Relaxed structures: Ge3Si

One point defect at a time was put into Ge3Si: Si vacancy; Ge vacancy (next to 1 Ge and 3 Si); Si-on-Ge antisite (next to 1 Ge and 3 Si). The perfect cell has 32 atoms. Its lattice was held, and the atoms relaxed.

Ge3Si (P63mc), relaxed in LDA (GPAW):
{"group": "P6_3mc", "cell": {"a": 3.931, "c": 12.884}, "sites": [["Ge", "2a", 0, 0, 0.4088], ["Ge", "2b", "1/3", "2/3", 0.1536], ["Ge", "2b", "1/3", "2/3", 0.344], ["Si", "2a", 0, 0, 0.0935]]}

A neutral Si vacancy in Ge3Si (P63mc), 32-atom cell, relaxed in LDA (GPAW):
{"group": "P3m1", "cell": {"a": 7.863, "c": 12.884}, "sites": [["Ge", "1a", 0, 0, 0.4613], ["Ge", "1a", 0, 0, 0.9063], ["Ge", "1b", "1/3", "2/3", 0.6497], ["Ge", "1b", "1/3", "2/3", 0.8409], ["Ge", "1c", "2/3", "1/3", 0.1543], ["Ge", "1c", "2/3", "1/3", 0.3453], ["Ge", "3d", 0.0037, 0.5018, 0.4076], ["Ge", "3d", 0.1579, 0.3157, 0.3525], ["Ge", "3d", 0.1644, 0.3288, 0.1576], ["Ge", "3d", 0.3148, 0.1574, 0.6409], ["Ge", "3d", 0.3309, 0.1655, 0.8352], ["Ge", "3d", 0.5003, 0.0006, 0.906], ["Si", "1a", 0, 0, 0.0914], ["Si", "3d", 0.0006, 0.5003, 0.0943], ["Si", "3d", 0.501, 0.0021, 0.5918]]}

A neutral Ge vacancy (next to 1 Ge and 3 Si) in Ge3Si (P63mc), 32-atom cell, relaxed in LDA (GPAW):
{"group": "P3m1", "cell": {"a": 7.863, "c": 12.884}, "sites": [["Ge", "1a", 0, 0, 0.6699], ["Ge", "1b", "1/3", "2/3", 0.1515], ["Ge", "1b", "1/3", "2/3", 0.3474], ["Ge", "1c", "2/3", "1/3", 0.4163], ["Ge", "1c", "2/3", "1/3", 0.9128], ["Ge", "3d", 0.0069, 0.5035, 0.8562], ["Ge", "3d", 0.1441, 0.2882, 0.9039], ["Ge", "3d", 0.1662, 0.3324, 0.4185], ["Ge", "3d", 0.3316, 0.1658, 0.1588], ["Ge", "3d", 0.3323, 0.1662, 0.3497], ["Ge", "3d", 0.5008, 0.0017, 0.6649], ["Si", "1c", "2/3", "1/3", 0.0987], ["Si", "1c", "2/3", "1/3", 0.6015], ["Si", "3d", 0.1644, 0.3288, 0.0918], ["Si", "3d", 0.1665, 0.333, 0.6058]]}

A neutral Si-on-Ge antisite (next to 1 Ge and 3 Si) in Ge3Si (P63mc), 32-atom cell, relaxed in LDA (GPAW):
{"group": "P3m1", "cell": {"a": 7.863, "c": 12.884}, "sites": [["Ge", "1a", 0, 0, 0.8411], ["Ge", "1b", "1/3", "2/3", 0.1536], ["Ge", "1b", "1/3", "2/3", 0.3448], ["Ge", "1c", "2/3", "1/3", 0.4089], ["Ge", "1c", "2/3", "1/3", 0.9089], ["Ge", "3d", 0.1663, 0.3326, 0.9083], ["Ge", "3d", 0.1664, 0.3327, 0.4094], ["Ge", "3d", 0.3333, 0.1666, 0.344], ["Ge", "3d", 0.3333, 0.1666, 0.1536], ["Ge", "3d", 0.5, 0, 0.8441], ["Ge", "3d", 0.5001, 0.0002, 0.6537], ["Si", "1a", 0, 0, 0.6534], ["Si", "1c", "2/3", "1/3", 0.0935], ["Si", "1c", "2/3", "1/3", 0.5936], ["Si", "3d", 0.1647, 0.3294, 0.5944], ["Si", "3d", 0.1665, 0.333, 0.0932]]}
